Relaxed structures: SrAu2GeS2Se2

The S and Se atoms of SrAu2GeS2Se2 were arranged in different patterns on the sites that they share. All patterns used one cell of 16 atoms with 8 of these sites, and the atoms and the lattice relaxed.

SrAu2GeS2Se2 (C2), relaxed in HSE06 (VASP):
{"group": "C2", "cell": {"a": 10.608, "b": 7.676, "c": 6.488, "beta": 125.94}, "sites": [["Au", "2b", 0, 0.309, 0.5], ["Au", "2b", 0, 0.6983, 0.5], ["Ge", "2a", 0, 0.5147, 0], ["S", "4c", 0.1464, 0.6871, 0.3405], ["Se", "4c", 0.1652, 0.3284, 0.9633], ["Sr", "2a", 0, 0.9996, 0]]}

SrAu2GeS2Se2 (C2), relaxed in PBEsol (VASP):
{"group": "C2", "cell": {"a": 10.234, "b": 7.641, "c": 6.465, "beta": 128.49}, "sites": [["Au", "2b", 0, 0.3118, 0.5], ["Au", "2b", 0, 0.6929, 0.5], ["Ge", "2a", 0, 0.5156, 0], ["S", "4c", 0.1609, 0.687, 0.3605], ["Se", "4c", 0.1793, 0.3286, 0.9796], ["Sr", "2a", 0, 0.0013, 0]]}

SrAu2GeS2Se2 (C2), relaxed in r2SCAN (VASP):
{"group": "C2", "cell": {"a": 10.498, "b": 7.68, "c": 6.49, "beta": 127.09}, "sites": [["Au", "2b", 0, 0.3103, 0.5], ["Au", "2b", 0, 0.6963, 0.5], ["Ge", "2a", 0, 0.5148, 0], ["S", "4c", 0.1525, 0.6858, 0.35], ["Se", "4c", 0.1708, 0.3295, 0.97], ["Sr", "2a", 0, 0.0006, 0]]}

SrAu2GeS2Se2 (P1), relaxed in PBEsol (VASP) (doubtful: it relaxed to a cell whose proportions differ from the given one's by over 8%):
16
Lattice="3.8475 -0.0252 -5.1923 0.0843 -7.5847 0.0284 -6.3933 0.1004 -5.043" pbc="T T T"
Sr -2.308 -7.415 -9.763
S -2.104 -2.437 -8.329
Au -4.292 -2.176 -7.633
Au 0.774 -1.3 -7.6
S -1.496 -6.175 -7.027
Sr -1.495 -3.643 -5.475
S -4.498 -4.95 -5.312
Se 0.594 -1.221 -5.17
Ge -1.214 -7.336 -5.099
Se 2.033 -5.152 -5.009
Ge -6.296 -3.613 -5.03
Se -3.223 -1.135 -4.842
S -1.033 -5.822 -3.452
Au -3.17 -5.941 -2.579
Au 1.905 -5.189 -2.578
Se -0.199 -2.165 -1.779

SrAu2GeS2Se2 (P1), relaxed in r2SCAN (VASP):
16
Lattice="3.887 -0.0449 -5.1551 0.1328 -7.5829 0.0347 -6.9072 0.1386 -5.3388" pbc="T T T"
Sr -2.506 -7.401 -9.945
S -2.619 -2.449 -8.548
Au -4.828 -2.128 -7.907
Au 0.469 -1.317 -7.737
S -1.651 -6.169 -7.178
Sr -1.905 -3.614 -5.672
S -4.908 -4.84 -5.566
Ge -6.779 -3.593 -5.303
Se 0.281 -1.264 -5.31
Ge -1.407 -7.309 -5.235
Se 2.202 -5.306 -4.961
Se -3.511 -1.051 -5.013
S -1.21 -5.76 -3.63
Au -3.348 -5.855 -2.736
Au 2.017 -5.259 -2.533
Se -0.204 -2.153 -1.713

SrAu2GeS2Se2 (P21212), P21212 order with 54% unlike pairs, relaxed in PBEsol (VASP):
{"group": "P2_12_12", "cell": {"a": 7.541, "b": 8.119, "c": 6.47}, "sites": [["Au", "4c", 0.1911, 0.9764, 0.243], ["Ge", "2a", 0, 0, 0.7498], ["S", "4c", 0.1621, 0.8229, 0.9438], ["Se", "4c", 0.2003, 0.1568, 0.5437], ["Sr", "2b", 0, 0.5, 0.1754]]}

SrAu2GeS2Se2 (P21212), P21212 order with 54% unlike pairs, relaxed in r2SCAN (VASP):
{"group": "P2_12_12", "cell": {"a": 7.542, "b": 8.549, "c": 6.508}, "sites": [["Au", "4c", 0.1925, 0.9698, 0.2492], ["Ge", "2a", 0, 0, 0.7537], ["S", "4c", 0.1534, 0.8272, 0.9486], ["Se", "4c", 0.2105, 0.1377, 0.5512], ["Sr", "2b", 0, 0.5, 0.1406]]}

SrAu2GeS2Se2 (P21212), P21212 order with 46% unlike pairs, relaxed in HSE06 (VASP):
{"group": "P2_12_12", "cell": {"a": 6.425, "b": 7.545, "c": 9.299}, "sites": [["Au", "4c", 0.0004, 0.701, 0.2377], ["Ge", "2a", 0, 0, 0.7638], ["S", "4c", 0.2127, 0.8435, 0.9094], ["Se", "4c", 0.1779, 0.2161, 0.6258], ["Sr", "2b", 0, 0.5, 0.8484]]}

SrAu2GeS2Se2 (P21212), P21212 order with 46% unlike pairs, relaxed in PBEsol (VASP) (doubtful: it relaxed to a cell whose proportions differ from the given one's by over 8%):
{"group": "P2_12_12", "cell": {"a": 6.443, "b": 7.521, "c": 8.307}, "sites": [["Au", "4c", 0.0076, 0.3048, 0.247], ["Ge", "2a", 0, 0, 0.7563], ["S", "4c", 0.2071, 0.8368, 0.9194], ["Se", "4c", 0.1905, 0.2049, 0.594], ["Sr", "2b", 0, 0.5, 0.8215]]}

SrAu2GeS2Se2 (P21212), P21212 order with 46% unlike pairs, relaxed in r2SCAN (VASP):
{"group": "P2_12_12", "cell": {"a": 6.446, "b": 7.527, "c": 8.85}, "sites": [["Au", "4c", 0.0033, 0.3003, 0.2441], ["Ge", "2a", 0, 0, 0.7576], ["S", "4c", 0.2107, 0.8418, 0.9116], ["Se", "4c", 0.184, 0.2113, 0.6092], ["Sr", "2b", 0, 0.5, 0.8363]]}
